Relaxed structures: V3Cr5

One point defect at a time was put into V3Cr5: V vacancy; Cr vacancy (next to 8 Cr); Cr vacancy (next to 2 Cr and 6 V). The perfect cell has 32 atoms. Its lattice was held, and the atoms relaxed.

A neutral V vacancy in V3Cr5 (Im-3m), 32-atom cell, relaxed in r2SCAN:
{"group": "I4/mmm", "cell": {"a": 8.139, "c": 11.511}, "sites": [["Cr", "4c", 0, 0.5, 0], ["Cr", "4e", 0, 0, 0.2497], ["Cr", "16n", 0, 0.243, 0.1226], ["Cr", "16n", 0, 0.2522, 0.3744], ["V", "2b", 0, 0, 0.5], ["V", "4d", 0, 0.5, 0.25], ["V", "8f", 0.25, 0.25, 0.25], ["V", "8h", 0.2497, 0.2497, 0.5]]}

A neutral V vacancy in V3Cr5 (Im-3m), 32-atom cell, relaxed in PBEsol:
{"group": "I4/mmm", "cell": {"a": 8.091, "c": 11.442}, "sites": [["Cr", "4c", 0, 0.5, 0], ["Cr", "4e", 0, 0, 0.2495], ["Cr", "16n", 0, 0.2441, 0.123], ["Cr", "16n", 0, 0.2518, 0.3746], ["V", "2b", 0, 0, 0.5], ["V", "4d", 0, 0.5, 0.25], ["V", "8f", 0.25, 0.25, 0.25], ["V", "8h", 0.2498, 0.2498, 0]]}

A neutral Cr vacancy (next to 8 Cr) in V3Cr5 (Im-3m), 32-atom cell, relaxed in r2SCAN:
{"group": "Fm-3m", "cell": {"a": 11.511}, "sites": [["Cr", "4a", 0, 0, 0], ["Cr", "8c", 0.25, 0.25, 0.25], ["Cr", "32f", 0.1236, 0.1236, 0.3764], ["Cr", "32f", 0.1255, 0.1255, 0.1255], ["V", "24d", 0, 0.25, 0.25], ["V", "24e", 0, 0, 0.2495]]}

A neutral Cr vacancy (next to 8 Cr) in V3Cr5 (Im-3m), 32-atom cell, relaxed in PBEsol:
{"group": "Fm-3m", "cell": {"a": 11.442}, "sites": [["Cr", "4b", 0, 0, 0.5], ["Cr", "8c", 0.25, 0.25, 0.25], ["Cr", "32f", 0.1239, 0.1239, 0.1239], ["Cr", "32f", 0.1253, 0.1253, 0.3747], ["V", "24d", 0, 0.25, 0.25], ["V", "24e", 0, 0, 0.2502]]}

A neutral Cr vacancy (next to 2 Cr and 6 V) in V3Cr5 (Im-3m), 32-atom cell, relaxed in r2SCAN:
{"group": "R-3m", "cell": {"a": 8.139, "c": 19.937}, "sites": [["Cr", "3a", 0, 0, 0], ["Cr", "6c", 0, 0, 0.1264], ["Cr", "6c", 0, 0, 0.2498], ["Cr", "6c", 0, 0, 0.376], ["Cr", "9d", 0, 0.5, 0.5], ["Cr", "9e", 0, 0.5, 0], ["Cr", "18h", 0.0019, 0.5009, 0.7491], ["V", "18h", 0.0018, 0.5009, 0.3757], ["V", "18h", 0.01, 0.505, 0.1255]]}

A neutral Cr vacancy (next to 2 Cr and 6 V) in V3Cr5 (Im-3m), 32-atom cell, relaxed in PBEsol:
{"group": "R-3m", "cell": {"a": 8.091, "c": 19.818}, "sites": [["Cr", "3b", 0, 0, 0.5], ["Cr", "6c", 0, 0, 0.1241], ["Cr", "6c", 0, 0, 0.2501], ["Cr", "6c", 0, 0, 0.3738], ["Cr", "9d", 0, 0.5, 0.5], ["Cr", "9e", 0, 0.5, 0], ["Cr", "18h", 0.0016, 0.5008, 0.2492], ["V", "18h", 0.0016, 0.5008, 0.8756], ["V", "18h", 0.0093, 0.5047, 0.6256]]}
